Relaxed structures: NaWO3

In NaWO3, every Na atom was replaced by Li or Ag. Each began in the structure of NaWO3, and the atoms and the lattice relaxed within its symmetry.

NaWO3 (Pm-3m), unstable to distortion according to a learned potential, relaxed in PBEsol (ABINIT):
{"group": "Pm-3m", "cell": {"a": 3.872}, "sites": [["Na", "1b", 0.5, 0.5, 0.5], ["O", "3d", 0, 0, 0.5], ["W", "1a", 0, 0, 0]]}

LiWO3 (Pm-3m), unstable to distortion according to a learned potential, relaxed in PBEsol (ABINIT):
{"group": "Pm-3m", "cell": {"a": 3.854}, "sites": [["Li", "1b", 0.5, 0.5, 0.5], ["O", "3d", 0, 0, 0.5], ["W", "1a", 0, 0, 0]]}
